Monoclinic Ca2ZnCdP2 from first principles

This crystal was built from CaZnP (C2/m) by making a 2 + 2 superlattice of Zn and Cd (100) planes (on the ordered crystal's own axes).

Method
VASP relaxed the cell in HSE06, with PBE PAW potentials (P, Ca_sv, Zn, Cd), a 450 eV cutoff, Gaussian smearing of 0.02 eV, 25% exact exchange screened at 0.2 1/Å, and energies, forces and stresses corrected to twice the k-points along each axis by r2SCAN's change. A copy was also relaxed with r2SCAN (VASP) and the machine-learned potential PET-OMat-S.

Computing times, on virtual CPUs of a shared Intel Xeon server
Method | k-points | One run
HSE06 (VASP) | 3×2×2 | 8.3 min on 8 CPUs
r2SCAN (VASP) | 6×4×3 | 3.6 min on 8 CPUs
HSE12 (VASP) | 3×2×2 | 4.1 min on 12 CPUs
PET-OMat-S | n/a | under 1 s on 1 CPU
One run is the wall time to compute the 12-atom cell from scratch, at fixed geometry with those k-points, plus any analysis of its bands, orbitals and charges, which differs between methods. Semilocal runs correct the energies, forces and stresses of HSE06 (VASP) for a coarse k-mesh, and a single run's time leaves them out.

The formation energy's elemental references include orthorhombic P. Optical values are for the mean permittivity over polarisations, from direct transitions, broadened by 0.1 eV or more, and lack excitons, local fields and phonons. They have a k-mesh of their own (8×6×4), which can leave them a few per cent off. For HSE06 they come from its own bands, often on a coarser mesh. The onset of absorption is not the band gap. In tests on known crystals, it was typically 23% too low in PBEsol and 8% too low in r2SCAN, but 9% too high with the hybrid HSE06. The HSE06 k-mesh is coarse, which can put its gap about 0.1 eV off.

Structure
data_Ca2ZnCdP2
_symmetry_space_group_name_H-M 'P2/m'
_symmetry_Int_Tables_number 10
_cell_length_a 6.806
_cell_length_b 4.138
_cell_length_c 9.979
_cell_angle_alpha 90
_cell_angle_beta 101.2
_cell_angle_gamma 90
loop_
_atom_site_label
_atom_site_fract_x
_atom_site_fract_y
_atom_site_fract_z
P1 0.7452 0 0.1718
P2 0.2704 0.5 0.3154
Ca1 0.3037 0 0.1175
Ca2 0.3055 0.5 0.6238
Cd1 0.0717 0 0.3785
Zn1 0.0635 0.5 0.883

Properties
Property | HSE06 | r2SCAN | PET-OMat-S
Band gap (eV) | 1.40 | 1.13 | n/a
Formation energy (eV/atom) | −0.774 | −0.842 | −0.716
Volume per atom (Å³) | 22.97 | 22.78 | 23.19
Onset of strong absorption (10 per μm), in eV | 2.42 | 2.11 | n/a

In HSE06 the gap is indirect.

Stability
At 0 K, PBEsol in the program VASP finds no imaginary vibration at the zone centre.